Relaxed structures: YRu4Si6

A uniaxial stress strained YRu4Si6 along [110]. Positive strain is tensile. The atoms and the rest of the lattice relaxed, so that the only stress is the imposed one.

YRu4Si6 (I-42m), -1.5% uniaxial strain along [110], relaxed in r2SCAN (VASP):
{"group": "Fmm2", "cell": {"a": 8.811, "b": 8.987, "c": 8.876}, "sites": [["Ru", "8c", 0, 0.1735, 0.589], ["Ru", "8d", 0.1729, 0, 0.4107], ["Si", "8b", 0.25, 0.25, 0.4997], ["Si", "8c", 0, 0.1831, 0.3037], ["Si", "8d", 0.1823, 0, 0.6961], ["Y", "4a", 0, 0, 0.0018]]}

YRu4Si6 (I-42m), -1.5% uniaxial strain along [110], relaxed in PBEsol (VASP):
{"group": "Fmm2", "cell": {"a": 8.757, "b": 8.931, "c": 8.867}, "sites": [["Ru", "8c", 0, 0.1736, 0.5882], ["Ru", "8d", 0.173, 0, 0.4118], ["Si", "8b", 0.25, 0.25, 0.4996], ["Si", "8c", 0, 0.1834, 0.3031], ["Si", "8d", 0.183, 0, 0.6966], ["Y", "4a", 0, 0, 0.0013]]}

YRu4Si6 (I-42m), -3% uniaxial strain along [110], relaxed in r2SCAN (VASP):
{"group": "Fmm2", "cell": {"a": 8.677, "b": 9.033, "c": 8.914}, "sites": [["Ru", "8c", 0, 0.1743, 0.5882], ["Ru", "8d", 0.173, 0, 0.4106], ["Si", "8b", 0.25, 0.25, 0.4984], ["Si", "8c", 0, 0.1839, 0.3031], ["Si", "8d", 0.1809, 0, 0.6967], ["Y", "4a", 0, 0, 0.006]]}

YRu4Si6 (I-42m), -3% uniaxial strain along [110], relaxed in PBEsol (VASP):
{"group": "Fmm2", "cell": {"a": 8.624, "b": 8.975, "c": 8.907}, "sites": [["Ru", "8c", 0, 0.1742, 0.5877], ["Ru", "8d", 0.173, 0, 0.4118], ["Si", "8b", 0.25, 0.25, 0.4984], ["Si", "8c", 0, 0.1843, 0.3026], ["Si", "8d", 0.182, 0, 0.6971], ["Y", "4a", 0, 0, 0.0049]]}

YRu4Si6 (I-42m), -4.5% uniaxial strain along [110], relaxed in r2SCAN (VASP):
{"group": "Fmm2", "cell": {"a": 8.542, "b": 9.082, "c": 8.957}, "sites": [["Ru", "8c", 0, 0.1752, 0.587], ["Ru", "8d", 0.1732, 0, 0.4102], ["Si", "8b", 0.25, 0.25, 0.4965], ["Si", "8c", 0, 0.1847, 0.3025], ["Si", "8d", 0.1785, 0, 0.6979], ["Y", "4a", 0, 0, 0.0119]]}

YRu4Si6 (I-42m), -4.5% uniaxial strain along [110], relaxed in PBEsol (VASP):
{"group": "Fmm2", "cell": {"a": 8.49, "b": 9.022, "c": 8.949}, "sites": [["Ru", "8c", 0, 0.175, 0.5868], ["Ru", "8d", 0.1731, 0, 0.4115], ["Si", "8b", 0.25, 0.25, 0.4964], ["Si", "8c", 0, 0.1851, 0.302], ["Si", "8d", 0.18, 0, 0.6981], ["Y", "4a", 0, 0, 0.0103]]}

YRu4Si6 (I-42m), -4.5% uniaxial strain along [110], other dimensions held, relaxed in r2SCAN (VASP):
{"group": "Fmm2", "cell": {"a": 8.542, "b": 8.945, "c": 8.839}, "sites": [["Ru", "8c", 0, 0.1745, 0.5883], ["Ru", "8d", 0.1731, 0, 0.4104], ["Si", "8b", 0.25, 0.25, 0.4974], ["Si", "8c", 0, 0.1854, 0.3034], ["Si", "8d", 0.1817, 0, 0.6966], ["Y", "4a", 0, 0, 0.0076]]}

YRu4Si6 (I-42m), -4.5% uniaxial strain along [110], other dimensions held, relaxed in PBEsol (VASP):
{"group": "Fmm2", "cell": {"a": 8.49, "b": 8.89, "c": 8.829}, "sites": [["Ru", "8c", 0, 0.1744, 0.5879], ["Ru", "8d", 0.1731, 0, 0.4117], ["Si", "8b", 0.25, 0.25, 0.4973], ["Si", "8c", 0, 0.1857, 0.3029], ["Si", "8d", 0.1828, 0, 0.697], ["Y", "4a", 0, 0, 0.0061]]}
